Relaxed structures: PbTiO3

In PbTiO3, every Pb atom was replaced by Mg, Sn or Ba. Each began in the structure of PbTiO3, and the atoms and the lattice relaxed within its symmetry.

PbTiO3 (R-3c), unstable to distortion according to a learned potential, relaxed in r2SCAN (VASP):
{"group": "R-3c", "cell": {"a": 5.573, "c": 13.634}, "sites": [["O", "18e", 0, 0.4819, 0.25], ["Pb", "6a", 0, 0, 0.25], ["Ti", "6b", 0, 0, 0]]}

PbTiO3 (R-3c), unstable to distortion according to a learned potential, relaxed in PBEsol (GPAW):
{"group": "R-3c", "cell": {"a": 5.553, "c": 13.555}, "sites": [["O", "18e", 0, 0.473, 0.25], ["Pb", "6a", 0, 0, 0.25], ["Ti", "6b", 0, 0, 0]]}

PbTiO3 (R-3c), unstable to distortion according to a learned potential, relaxed in HSE06 (VASP):
{"group": "R-3c", "cell": {"a": 5.549, "c": 13.589}, "sites": [["O", "18e", 0, 0.4894, 0.25], ["Pb", "6a", 0, 0, 0.25], ["Ti", "6b", 0, 0, 0]]}

MgTiO3 (R-3c), unstable to distortion according to a learned potential, relaxed in r2SCAN (VASP):
{"group": "R-3c", "cell": {"a": 5.177, "c": 13.235}, "sites": [["Mg", "6a", 0, 0, 0.25], ["O", "18e", 0, 0.3807, 0.75], ["Ti", "6b", 0, 0, 0]]}

MgTiO3 (R-3c), unstable to distortion according to a learned potential, relaxed in HSE06 (VASP):
{"group": "R-3c", "cell": {"a": 5.159, "c": 13.197}, "sites": [["Mg", "6a", 0, 0, 0.25], ["O", "18e", 0, 0.3824, 0.75], ["Ti", "6b", 0, 0, 0]]}

SnTiO3 (R-3c), unstable to distortion according to a learned potential, relaxed in PBEsol (GPAW):
{"group": "R-3c", "cell": {"a": 5.529, "c": 13.393}, "sites": [["O", "18e", 0, 0.4478, 0.25], ["Sn", "6a", 0, 0, 0.25], ["Ti", "6b", 0, 0, 0]]}

SnTiO3 (R-3c), unstable to distortion according to a learned potential, relaxed in HSE06 (VASP):
{"group": "R-3c", "cell": {"a": 5.523, "c": 13.462}, "sites": [["O", "18e", 0, 0.4592, 0.25], ["Sn", "6a", 0, 0, 0.25], ["Ti", "6b", 0, 0, 0]]}

BaTiO3 (Pm-3m), unstable to distortion according to a learned potential, relaxed in r2SCAN (VASP):
{"group": "Pm-3m", "cell": {"a": 3.998}, "sites": [["Ba", "1b", 0.5, 0.5, 0.5], ["O", "3d", 0, 0, 0.5], ["Ti", "1a", 0, 0, 0]]}
